Cubic Cd2VO4 from first principles

Cd2VO4 was derived from Mg2VO4 (I41/amd) by replacing Mg by Cd.

Method
r2SCAN: meta-GGA DFT (our DFT code), gave the structure
HSE06: hybrid DFT (our DFT code), relaxed for itself
PBEsol: plane-wave DFT (our DFT code), relaxed for itself
LDA+U: plane-wave DFT (VASP; U = 3.25 eV on V d), at the r2SCAN geometry

Computing times, on virtual CPUs of a shared AMD EPYC server
Method | k-points | One run
r2SCAN (our DFT code) | 8×8×8 | 48 s on 1 CPU
PBEsol (our DFT code) | 8×8×8 | 29 s on 1 CPU
LDA+U (VASP) | 8×8×8 | not given
r2SCAN (our DFT code, second run) | 8×8×8 | 47 s on 1 CPU
HSE06 (our DFT code) | 8×8×8 | 62 s on 16 CPUs
HSE06 (VASP) | 4×4×4 | not given
PBEsol+DMFT (w2dynamics) | 6×6×6 | not given
One run is the wall time to compute the 14-atom cell from scratch, at fixed geometry with those k-points, plus any analysis of its bands, orbitals and charges, which differs between methods. DMFT's k-points and times are for primitive cells, which can have fewer atoms, and one run covers its bands and all the iterations of its loop.

HSE06 tends to make a metal's bands too wide and its moments too large, so a GGA is often nearer to measurement. The density of states is a broadened average over interpolated bands, and can be 20% or more from the value at the Fermi level itself.

Properties
Property | r2SCAN | HSE06 | PBEsol | LDA+U
Formation energy (eV/atom) | −1.802 | −1.620 | −1.635 | n/a
Volume per atom (Å³) | 13.33 | 13.47 | 13.21 | n/a
Bulk modulus (GPa) | n/a | n/a | 118 | n/a
Density of states within 0.4 eV of E_F (states/eV per atom) | 0.25 | 0.17 | 0.25 | 0.21
Shear modulus (GPa) | n/a | n/a | 9 | n/a

It has no band gap in r2SCAN, and the states at the Fermi level are mainly Cd s and V d. It has none in HSE06 either. The machine-learned potential PET-OMat-S disagrees on the shear modulus, giving 31 GPa. Dynamical mean-field theory (PBEsol+DMFT in w2dynamics; U = 5.8 eV and J = 0.64 eV on V d; a static U of 8 eV on O p) describes the paramagnet at 600 K. Such results depend on U and J, and some true Mott insulators stay metals. The paramagnet is a metal whose quasiparticles are damped, so its mass enhancement is rough. It has a mass enhancement of 2.2 and unscreened d moments of up to 0.8 μB.

Stability
At 0 K, r2SCAN finds no imaginary vibration at the zone centre.

Structure
The crystal is cubic (Fd-3m). Its primitive cell in fractional coordinates:
a, b, c = 6.415, 6.415, 6.415 Å; α, β, γ = 120°, 120°, 90°
O 0.6672 0.8891 0.7781
O 0.0828 0.3609 0.7219
O 0.6391 0.3609 0.7219
O 0.1109 0.8891 0.7781
O 0.1109 0.8891 0.2219
O 0.6391 0.3609 0.2781
O 0.6391 0.9172 0.2781
O 0.1109 0.3328 0.2219
Cd 0.375 0.625 0.75
Cd 0.375 0.125 0.75
Cd 0.875 0.625 0.25
Cd 0.375 0.625 0.25
V 0 0 0
V 0.75 0.25 0.5